Relaxed structures: Ti2MoCo

In Ti2MoCo, one Co atom in 8 was replaced by Mn or Ni. All runs used one cell of 32 atoms, in which the atoms and the lattice relaxed.

Ti2MoCo (P4/mmm), spin-polarized, relaxed in r2SCAN:
{"group": "P4/mmm", "cell": {"a": 4.328, "c": 3.076}, "sites": [["Co", "1c", 0.5, 0.5, 0], ["Mo", "1a", 0, 0, 0], ["Ti", "2e", 0, 0.5, 0.5]]}

Ti2MoCo (P4/mmm), spin-polarized, relaxed in PBEsol:
{"group": "P4/mmm", "cell": {"a": 4.279, "c": 3.041}, "sites": [["Co", "1c", 0.5, 0.5, 0], ["Mo", "1a", 0, 0, 0], ["Ti", "2e", 0, 0.5, 0.5]]}

Mn substituting for Co in Ti2MoCo (P4/mmm), 1 in 8, spin-polarized, relaxed in r2SCAN:
{"group": "I4/mmm", "cell": {"a": 8.688, "c": 12.325}, "sites": [["Co", "2b", 0, 0, 0.5], ["Co", "4c", 0, 0.5, 0], ["Co", "4d", 0, 0.5, 0.25], ["Co", "4e", 0, 0, 0.249], ["Mn", "2a", 0, 0, 0], ["Mo", "8f", 0.25, 0.25, 0.25], ["Mo", "8h", 0.2467, 0.2467, 0], ["Ti", "16n", 0, 0.2485, 0.3758], ["Ti", "16n", 0, 0.2553, 0.1279]]}

Mn substituting for Co in Ti2MoCo (P4/mmm), 1 in 8, spin-polarized, relaxed in PBEsol:
{"group": "I4/mmm", "cell": {"a": 8.573, "c": 12.133}, "sites": [["Co", "2b", 0, 0, 0.5], ["Co", "4c", 0, 0.5, 0], ["Co", "4d", 0, 0.5, 0.25], ["Co", "4e", 0, 0, 0.2504], ["Mn", "2a", 0, 0, 0], ["Mo", "8f", 0.25, 0.25, 0.25], ["Mo", "8h", 0.2493, 0.2493, 0.5], ["Ti", "16n", 0, 0.2489, 0.1245], ["Ti", "16n", 0, 0.2503, 0.3747]]}

Ni substituting for Co in Ti2MoCo (P4/mmm), 1 in 8, spin-polarized, relaxed in r2SCAN:
{"group": "I4/mmm", "cell": {"a": 8.654, "c": 12.324}, "sites": [["Co", "2a", 0, 0, 0], ["Co", "4c", 0, 0.5, 0], ["Co", "4d", 0, 0.5, 0.25], ["Co", "4e", 0, 0, 0.25], ["Mo", "8f", 0.25, 0.25, 0.25], ["Mo", "8h", 0.2488, 0.2488, 0.5], ["Ni", "2b", 0, 0, 0.5], ["Ti", "16n", 0, 0.2496, 0.1245], ["Ti", "16n", 0, 0.2523, 0.3739]]}

Ni substituting for Co in Ti2MoCo (P4/mmm), 1 in 8, spin-polarized, relaxed in PBEsol:
{"group": "I4/mmm", "cell": {"a": 8.552, "c": 12.209}, "sites": [["Co", "2a", 0, 0, 0], ["Co", "4c", 0, 0.5, 0], ["Co", "4d", 0, 0.5, 0.25], ["Co", "4e", 0, 0, 0.2482], ["Mo", "8f", 0.25, 0.25, 0.25], ["Mo", "8h", 0.2488, 0.2488, 0.5], ["Ni", "2b", 0, 0, 0.5], ["Ti", "16n", 0, 0.2496, 0.1244], ["Ti", "16n", 0, 0.2517, 0.3737]]}
